Computed properties of CsKSn2I6 (P4/mmm)

The starting structure is that of CsPbI3 (Pm-3m), with half of the Cs replaced by K and Pb replaced by Sn in one ordered arrangement.

Method
We optimised the atoms and lattice with plane-wave PBEsol in VASP, keeping the symmetry. We then ran the hybrid HSE06@PBE (GPAW) on the result. For comparison we relaxed it with the machine-learned potential SevenNet-l3i5.

Computing times, on virtual CPUs of a shared server
Method | k-points | One run
PBEsol (VASP) | 4×4×2 | not given
HSE06@PBE (GPAW) | 2×2×1 | 56 s on 4 CPUs
SevenNet-l3i5 | n/a | under 1 s on 1 CPU
One run is the wall time to compute the 10-atom cell from scratch, at fixed geometry with those k-points, plus any analysis of its bands, orbitals and charges, which differs between methods.

A machine-learned potential finds that this structure, once disturbed, distorts and gains at least 39 meV per atom. Spin-orbit coupling is left out of the properties listed below, though the crystal holds I. The formation energy's elemental references include the I2 molecule.

Properties
Method | Band gap (eV) | Formation energy (eV/atom) | Volume per atom (Å³)
PBEsol | 0.13 | −1.049 | 46.49
HSE06@PBE | 0.60 | n/a | n/a
SevenNet-l3i5 | n/a | −1.014 | 49.18

The PBEsol gap is so narrow that the bands may be crossed or inverted.

Stability
At 0 K, SevenNet-l3i5 finds a vibration that is very soft or unstable.

Structure
Tetragonal, P4/mmm (No. 123), with a = 6.148 Å, c = 12.297 Å
K 1c (1/2, 1/2, 0)
Sn 2g (0, 0, 0.2493)
I 4i (0, 1/2, 0.2449), 1a (0, 0, 0), 1b (0, 0, 1/2)
Cs 1d (1/2, 1/2, 1/2)

Sn has 6 I at 3.07 to 3.08 Å.